Relaxed structures: ScV2Ga4

Films of ScV2Ga4 with (101) faces were cut to different thicknesses. Each has the bulk's composition, and bare surfaces. The in-plane lattice was held at the bulk's, and all atoms relaxed.

The (101) surface of ScV2Ga4 (I4/mmm), 4.0 Å film, relaxed in r2SCAN:
7
Lattice="5.2366 0.0004 0 -1.2666 5.0811 0 0 0 15.4043" pbc="T T F"
Ga 0.123 1.586 6.432
Ga 2.461 4.578 6.432
V -0.198 4.247 6.872
Sc 2.703 1.98 7.702
V -0.899 4.794 8.532
Ga 0.046 2.373 8.972
Ga 1.678 4.463 8.972

The (101) surface of ScV2Ga4 (I4/mmm), 4.0 Å film, relaxed in PBEsol:
7
Lattice="5.207 0 0 -1.2598 5.0523 0 0 0 15.4043" pbc="T T F"
Ga 0.124 1.592 6.427
Ga 2.433 4.547 6.427
V -0.197 4.222 6.877
Sc 2.687 1.968 7.702
V -0.894 4.767 8.527
Ga 0.044 2.345 8.977
Ga 1.683 4.443 8.977

The (101) surface of ScV2Ga4 (I4/mmm), 8.0 Å film, relaxed in r2SCAN:
14
Lattice="5.2366 0.0004 0 -1.2666 5.0811 0 0 0 19.4063" pbc="T T F"
Ga 0.114 1.556 6.442
Ga 2.488 4.594 6.442
V -0.077 4.152 6.772
Sc 2.645 2.025 7.552
V -1.17 5.006 8.662
Ga -0.187 2.567 8.887
Ga 1.434 4.642 8.887
Ga 1.438 1.298 10.52
Ga 3.059 3.373 10.52
V 4.042 0.933 10.744
Sc 0.227 3.914 11.854
V 2.949 1.788 12.634
Ga 0.384 1.345 12.964
Ga 2.758 4.383 12.964

The (101) surface of ScV2Ga4 (I4/mmm), 8.0 Å film, relaxed in PBEsol:
14
Lattice="5.207 0 0 -1.2598 5.0523 0 0 0 19.4063" pbc="T T F"
Ga 0.032 1.637 6.468
Ga 2.367 4.625 6.468
V -0.201 4.225 6.876
Sc 2.551 2.075 7.651
V -1.187 4.996 8.693
Ga -0.192 2.573 8.906
Ga 1.404 4.616 8.906
Ga 1.451 1.289 10.501
Ga 3.047 3.333 10.501
V 4.043 0.91 10.714
Sc 0.304 3.83 11.755
V 3.057 1.68 12.531
Ga 0.489 1.28 12.938
Ga 2.823 4.268 12.938

The (101) surface of ScV2Ga4 (I4/mmm), 12.0 Å film, relaxed in r2SCAN:
21
Lattice="5.2366 0.0004 0 -1.2666 5.0811 0 0 0 23.4082" pbc="T T F"
Ga 0.126 1.539 6.421
Ga 2.507 4.587 6.421
V -0.054 4.133 6.73
Sc 2.66 2.013 7.5
V -1.175 5.009 8.672
Ga -0.201 2.572 8.865
Ga 1.426 4.654 8.865
Ga 1.422 1.347 10.478
Ga 3.007 3.376 10.478
V 4.042 0.934 10.743
Sc 0.169 3.959 11.704
V 2.799 1.904 12.665
Ga 0.183 1.491 12.93
Ga 2.567 4.543 12.93
Ga 1.805 0.265 14.543
Ga 4.149 3.265 14.543
V 1.513 2.91 14.736
Sc 4.181 0.825 15.908
V 0.392 3.785 16.678
Ga 1.479 1.299 16.987
Ga 3.068 3.332 16.987

The (101) surface of ScV2Ga4 (I4/mmm), 12.0 Å film, relaxed in PBEsol:
21
Lattice="5.207 0 0 -1.2598 5.0523 0 0 0 23.4082" pbc="T T F"
Ga 0.126 1.547 6.445
Ga 2.476 4.555 6.445
V -0.081 4.132 6.785
Sc 2.64 2.005 7.551
V -1.173 4.985 8.696
Ga -0.199 2.562 8.887
Ga 1.413 4.626 8.887
Ga 1.412 1.34 10.491
Ga 2.989 3.358 10.491
V 4.015 0.931 10.741
Sc 0.168 3.937 11.704
V 2.787 1.89 12.667
Ga 0.183 1.482 12.917
Ga 2.554 4.516 12.917
Ga 1.795 0.259 14.521
Ga 4.13 3.248 14.521
V 1.509 2.889 14.712
Sc 4.162 0.816 15.857
V 0.417 3.742 16.624
Ga 1.469 1.274 16.963
Ga 3.067 3.318 16.963

The (101) surface of ScV2Ga4 (I4/mmm), 16.0 Å film, relaxed in r2SCAN:
28
Lattice="5.2366 0.0004 0 -1.2666 5.0811 0 0 0 27.4101" pbc="T T F"
Ga 0.127 1.538 6.412
Ga 2.508 4.586 6.412
V -0.05 4.131 6.722
Sc 2.662 2.012 7.494
V -1.178 5.012 8.666
Ga -0.198 2.574 8.853
Ga 1.425 4.651 8.853
Ga 1.422 1.353 10.465
Ga 3.001 3.374 10.465
V 4.039 0.936 10.722
Sc 0.165 3.963 11.667
V 2.79 1.912 12.683
Ga 0.171 1.502 12.906
Ga 2.554 4.552 12.906
Ga 1.754 0.266 14.504
Ga 4.137 3.315 14.504
V 1.518 2.906 14.727
Sc 4.143 0.855 15.743
V 0.269 3.882 16.688
Ga 1.306 1.443 16.945
Ga 2.886 3.465 16.945
Ga 2.883 0.167 18.557
Ga 4.506 2.244 18.557
V -1.017 4.886 18.744
Sc 1.646 2.805 19.917
V 4.358 0.687 20.688
Ga 1.8 0.231 20.998
Ga 4.181 3.279 20.998

The (101) surface of ScV2Ga4 (I4/mmm), 16.0 Å film, relaxed in PBEsol:
28
Lattice="5.207 0 0 -1.2598 5.0523 0 0 0 27.4101" pbc="T T F"
Ga 0.132 1.543 6.446
Ga 2.482 4.551 6.446
V -0.075 4.127 6.785
Sc 2.645 2.002 7.552
V -1.173 4.985 8.701
Ga -0.196 2.561 8.884
Ga 1.415 4.623 8.884
Ga 1.412 1.345 10.49
Ga 2.984 3.357 10.49
V 4.014 0.932 10.735
Sc 0.162 3.941 11.678
V 2.773 1.902 12.692
Ga 0.169 1.497 12.91
Ga 2.536 4.526 12.91
Ga 1.747 0.264 14.5
Ga 4.114 3.293 14.5
V 1.51 2.888 14.718
Sc 4.121 0.848 15.732
V 0.269 3.858 16.675
Ga 1.299 1.433 16.92
Ga 2.871 3.445 16.92
Ga 2.868 0.167 18.526
Ga 4.479 2.229 18.526
V -1.011 4.858 18.71
Sc 1.638 2.788 19.858
V 4.358 0.663 20.625
Ga 1.801 0.239 20.964
Ga 4.151 3.247 20.964
